Magnetic moments of Ca2CoAlO5 (Ima2)

The starting structure is Materials Project mp-1372050.

Method
VASP relaxed the atoms and the lattice in PBE+U, with PBE PAW potentials (O, Al, Ca_pv, Co), a 520 eV cutoff, Gaussian smearing of 0.05 eV, U = 3.32 eV on Co d and 5×5×5 k-points along the computed cell's own vectors. r2SCAN was run once at that geometry, with no U, from the same starting spins. The spins are collinear and spin–orbit coupling is left out, so no moment has an orbital part. An atom's moment is the part within a sphere round it, so the atoms' moments needn't add up to the cell's. In a test, such moments on V to Ni lay typically 0.2 to 0.4 μB from measured ordered moments. In a test, a search of spin orders like the one below ended with antiparallel spins for three in four known antiferromagnets, and with parallel ones for seven in eight ferromagnets.

Computing times, on virtual CPUs of a shared Intel Xeon server
Method | k-points | Work | Runs | Total CPU time
PBE+U (VASP) | 5×5×5 | 1 cell of 18 atoms, relaxed | 16 | 11 h
r2SCAN (VASP) | 5×5×5 | 1 cell of 18 atoms, fixed geometry | 1 | 72 min
A total includes any relaxation, mostly from another method's geometry, and further runs for band edges, spin states, other properties or references, whose cells and meshes can differ.

The PBE+U formation energy is against the pure elements, each relaxed by the same method but with no U on Co. It includes the fitted corrections of Wang et al. (2021) that the Materials Project uses: −0.687 eV for each O and −1.638 eV for each Co. In a test on known compounds, such values lay typically 0.05 eV per atom from measured enthalpies, and over 0.18 in one case of ten. It doesn't show whether the crystal is stable against other compounds.

Results
Net spin moment of the 18-atom cell: PBE+U gives 0.00 μB, r2SCAN gives 0.01 μB
Formation energy: PBE+U gives −2.825 eV/atom
Volume: PBE+U gives 12.07 Å³ per atom

In PBE+U the state given has antiparallel spins that cancel, and a gap at the computed k-points. Its spins started with sizes of 4 μB on Co. The crystal was first relaxed from a start with parallel spins, and one other pattern of signs was then tried at that geometry. That lay 134 meV per atom of Co below the first state, so it was relaxed in its turn and is the one given. The first had parallel spins, with a net moment of 6.09 μB for this cell. An order that wasn't tried may lie lower. The same was done from low starting moments on Co, which ended 8 meV per atom higher, with up to 2.1 μB on Co. The relaxation kept the symmetry of the atoms and their starting spins. Any distortions of under 0.02 Å were then averaged out. The crystal started in the space group C2 and ended in Ima2. That change may belong to this one state at 0 K, and need not be seen in a sample.

Structure
The crystal is orthorhombic (Ima2). Its 18-atom cell in extended XYZ format, in Å:
18
Lattice="7.8112 -2.6396 -0.0727 7.8112 2.6396 -0.0727 -1.9932 0 5.2853" pbc="T T T"
O 10.934 0.64 1.967
O 2.695 0.64 3.173
O 8.671 0.15 3.697
O 4.958 0.15 1.443
O 2.138 0.15 0.38
O 11.491 0.15 4.76
O 6.118 1.3 3.846
O 7.511 1.3 1.294
O 7.491 -1.34 1.346
O 6.138 -1.34 3.794
Al 3.255 -0.222 1.689
Al 10.374 -0.222 3.451
Ca 0.429 -0.039 3.382
Ca 4.259 -0.039 4.827
Ca 13.2 -0.039 1.758
Ca 9.37 -0.039 0.313
Co 6.815 0.035 2.57
Co 7.811 -2.605 -0.073

Spin moments in μB, in the same order of atoms:
PBE+U: 0.00 0.00 0.06 0.06 −0.06 −0.06 0.03 0.03 −0.03 −0.03 0.00 0.00 0.00 0.00 0.00 0.00 2.95 −2.95
r2SCAN: 0.00 0.00 0.07 0.07 −0.07 −0.07 0.04 0.04 −0.04 −0.04 0.00 0.00 0.00 0.00 0.00 0.00 2.88 −2.88